Crystal record: CaAu2ZrS4 (Pc)

This crystal was modelled from CaCu2ZrS4 (Pc; itself made from NdCuSe2 by substitution) by replacing Cu by Au.

We optimised the atoms and lattice with plane-wave PBEsol in Quantum ESPRESSO, keeping the symmetry. We then ran the hybrid HSE06 (VASP) on the result. For comparison we relaxed it with the machine-learned potential SevenNet-l3i5.

Computing times, on virtual CPUs of a shared server
Method | k-points | One run
PBEsol (Quantum ESPRESSO) | 4×4×4 | 4.2 min on 8 CPUs
HSE06 (VASP) | 2×2×2 | not given
SevenNet-l3i5 | n/a | under 1 s on 1 CPU
One run is the wall time to compute the 16-atom cell from scratch, at fixed geometry with those k-points, plus any analysis of its bands, orbitals and charges, which differs between methods.

An atom moved by 1.6 Å as the cell relaxed, so its bonds may not be those that it was built with. The cell's proportions changed by 35% as it relaxed. The formation energy's elemental references include the S8 molecule.

data_CaAu2ZrS4
_symmetry_space_group_name_H-M 'Pc'
_symmetry_Int_Tables_number 7
_cell_length_a 6.991
_cell_length_b 7.953
_cell_length_c 6.424
_cell_angle_alpha 90
_cell_angle_beta 99.27
_cell_angle_gamma 90
loop_
_atom_site_label
_atom_site_fract_x
_atom_site_fract_y
_atom_site_fract_z
S1 0.5392 0.1502 0.9763
S2 0.4715 0.5882 0.0111
S3 0.0263 0.1031 0.712
S4 0.1035 0.3963 0.1307
Ca1 0.6841 0.152 0.3978
Au1 0.1134 0.1849 0.3891
Au2 0.7835 0.4796 0.0775
Zr1 0.2785 0.6737 0.3055

Method | Band gap (eV) | Formation energy (eV/atom) | Volume per atom (Å³) | Bulk modulus (GPa)
PBEsol | 1.15 | −1.027 | 22.03 | n/a
HSE06 | 1.98 | n/a | n/a | n/a
SevenNet-l3i5 | n/a | −1.001 | 23.72 | 42

In PBEsol the gap is indirect; the valence edge is mainly S p and Au d. mBJ in the program VASP has no result, as it failed a test of convergence.

At 0 K, SevenNet-l3i5 finds no imaginary vibration in a supercell of 32 atoms.